Relaxed structures: Ta2C

Films of Ta2C were cut with (11-20) or (10-11) faces. Each has the bulk's composition, and bare surfaces. The in-plane lattice was held at the bulk's, and all atoms relaxed.

The (11-20) surface of Ta2C (R-3m), 7.7 Å film, relaxed in PBEsol:
15
Lattice="5.2663 -0.0005 0 -1.8189 5.0434 0 0 0 19.1902" pbc="T T F"
C 2.633 0 6.551
Ta 0.904 1.119 6.642
Ta 2.544 3.924 6.642
Ta 3.516 1.275 8.021
C 1.724 2.521 8.012
Ta -0.069 3.768 8.021
C 2.633 0 9.595
Ta 0.935 1.247 9.595
Ta 2.513 3.795 9.595
Ta 3.516 1.275 11.17
C 1.724 2.521 11.178
Ta -0.069 3.768 11.17
Ta 0.904 1.119 12.548
Ta 2.544 3.924 12.548
C 2.633 0 12.64

The (10-11) surface of Ta2C (R-3m), 13.2 Å film, relaxed in PBEsol (doubtful: the cells may differ in a second way, such as a distortion that only some of them made, so their differences needn't come from the stated change):
15
Lattice="3.0954 0 0 -1.5477 5.0337 0 0 0 24.8766" pbc="T T F"
Ta 0 4.464 7.12
C 1.548 3.019 7.254
Ta 0 1.658 7.885
Ta 1.548 3.631 9.473
C 0 2.19 9.927
Ta 1.548 0.769 10.366
Ta 0 2.753 11.982
C 1.548 1.328 12.438
Ta 1.548 4.936 12.894
Ta 1.548 1.887 14.511
C 0 0.466 14.949
Ta 0 4.058 15.404
Ta 0 0.998 16.992
C 0 4.671 17.623
Ta 1.548 3.226 17.757
